Relaxed structures: Sc3BSn

In Sc3BSn, a fraction x of the B atoms was replaced by C. Every composition used one cell of 10 atoms with 2 of these sites, and the atoms and the lattice relaxed.

Sc3BSn (Pm-3m), relaxed in rMS-RPBEl (VASP):
{"group": "Pm-3m", "cell": {"a": 4.685}, "sites": [["B", "1b", 0.5, 0.5, 0.5], ["Sc", "3c", 0, 0.5, 0.5], ["Sn", "1a", 0, 0, 0]]}

Sc6BCSn2 (Fm-3m), relaxed in PBEsol (VASP):
{"group": "Fm-3m", "cell": {"a": 9.086}, "sites": [["B", "4b", 0, 0, 0.5], ["C", "4a", 0, 0, 0], ["Sc", "24e", 0, 0, 0.247], ["Sn", "8c", 0.25, 0.25, 0.25]]}

Sc6BCSn2 (Fm-3m), relaxed in LDA (GPAW):
{"group": "Fm-3m", "cell": {"a": 8.981}, "sites": [["B", "4b", 0, 0, 0.5], ["C", "4a", 0, 0, 0], ["Sc", "24e", 0, 0, 0.2469], ["Sn", "8c", 0.25, 0.25, 0.25]]}

Sc6BCSn2 (Fm-3m), relaxed in rMS-RPBEl (VASP):
{"group": "Fm-3m", "cell": {"a": 9.239}, "sites": [["B", "4b", 0, 0, 0.5], ["C", "4a", 0, 0, 0], ["Sc", "24e", 0, 0, 0.2472], ["Sn", "8c", 0.25, 0.25, 0.25]]}

Sc3CSn (Pm-3m), relaxed in r2SCAN (VASP):
{"group": "Pm-3m", "cell": {"a": 4.53}, "sites": [["C", "1b", 0.5, 0.5, 0.5], ["Sc", "3c", 0, 0.5, 0.5], ["Sn", "1a", 0, 0, 0]]}

Sc3CSn (Pm-3m), relaxed in rMS-RPBEl (VASP):
{"group": "Pm-3m", "cell": {"a": 4.556}, "sites": [["C", "1b", 0.5, 0.5, 0.5], ["Sc", "3c", 0, 0.5, 0.5], ["Sn", "1a", 0, 0, 0]]}
